Relaxed structures: RhCo

Films of RhCo were cut with (110) or (101) faces. Each has the bulk's composition, and bare surfaces. Indices refer to the conventional cell of the ordered crystal (P4/mmm). On the cubic axes of the simpler crystal in which Co and Rh aren't told apart, (110) is of the type {100} and (101) is of the type {111}. The in-plane lattice was held at the bulk's, and all atoms relaxed.

RhCo (P4/mmm), spin-polarized, relaxed in r2SCAN (our DFT code):
{"group": "P4/mmm", "cell": {"a": 2.679, "c": 3.552}, "sites": [["Co", "1a", 0, 0, 0], ["Rh", "1d", 0.5, 0.5, 0.5]]}

RhCo (P4/mmm), spin-polarized, relaxed in BEEF-vdW (VASP):
{"group": "P4/mmm", "cell": {"a": 2.67, "c": 3.647}, "sites": [["Co", "1a", 0, 0, 0], ["Rh", "1d", 0.5, 0.5, 0.5]]}

The (110) surface of RhCo (P4/mmm), 9.2 Å film, spin-polarized, relaxed in r2SCAN (our DFT code):
10
Lattice="3.5524 0 0 0 3.7881 0 0 0 20.3585" pbc="T T F"
Rh 1.776 0 6.393
Co 0 1.894 6.512
Co 0 0 8.25
Rh 1.776 1.894 8.292
Rh 1.776 0 10.179
Co 0 1.894 10.179
Co 0 0 12.109
Rh 1.776 1.894 12.066
Co 0 1.894 13.846
Rh 1.776 0 13.965

The (110) surface of RhCo (P4/mmm), 9.2 Å film, spin-polarized, relaxed in PBEsol (our DFT code):
10
Lattice="3.5454 0 0 0 3.6792 0 0 0 20.3585" pbc="T T F"
Rh 1.773 0 6.463
Co 0 1.84 6.616
Co 0 0 8.29
Rh 1.773 1.84 8.334
Rh 1.773 0 10.179
Co 0 1.84 10.179
Rh 1.773 1.84 12.025
Co 0 0 12.069
Co 0 1.84 13.742
Rh 1.773 0 13.896

The (110) surface of RhCo (P4/mmm), 9.2 Å film, spin-polarized, relaxed in BEEF-vdW (VASP):
10
Lattice="3.6467 0 0 0 3.7763 0 0 0 20.3585" pbc="T T F"
Rh 1.823 0 6.352
Co 0 1.888 6.524
Co 0 0 8.243
Rh 1.823 1.888 8.28
Rh 1.823 0 10.179
Co 0 1.888 10.179
Co 0 0 12.116
Rh 1.823 1.888 12.079
Co 0 1.888 13.835
Rh 1.823 0 14.007

The (101) surface of RhCo (P4/mmm), 10.5 Å film, spin-polarized, relaxed in r2SCAN (our DFT code):
10
Lattice="4.4487 0 0 0 2.6786 0 0 0 21.39" pbc="T T F"
Rh 0.849 1.339 6.422
Co 3.041 0 6.541
Co 1.535 0 8.485
Rh 3.77 1.339 8.563
Co 4.226 0 10.695
Rh 2.002 1.339 10.695
Rh 0.234 1.339 12.827
Co 2.469 0 12.905
Co 0.963 0 14.849
Rh 3.155 1.339 14.968

The (101) surface of RhCo (P4/mmm), 10.5 Å film, spin-polarized, relaxed in PBEsol (our DFT code):
10
Lattice="4.3975 0 0 0 2.6016 0 0 0 21.39" pbc="T T F"
Rh 0.647 1.301 6.492
Co 2.795 0 6.564
Co 1.318 0 8.557
Rh 3.523 1.301 8.598
Co 4.178 0 10.695
Rh 1.979 1.301 10.695
Co 2.64 0 12.833
Rh 0.435 1.301 12.792
Co 1.163 0 14.826
Rh 3.311 1.301 14.898

The (101) surface of RhCo (P4/mmm), 10.5 Å film, spin-polarized, relaxed in BEEF-vdW (VASP):
10
Lattice="4.5207 0 0 0 2.6703 0 0 0 21.39" pbc="T T F"
Rh 0.668 1.335 6.379
Co 2.887 0 6.49
Co 1.368 0 8.496
Rh 3.647 1.335 8.54
Co 4.295 0 10.695
Rh 2.034 1.335 10.695
Rh 0.422 1.335 12.85
Co 2.701 0 12.894
Co 1.181 0 14.9
Rh 3.401 1.335 15.011
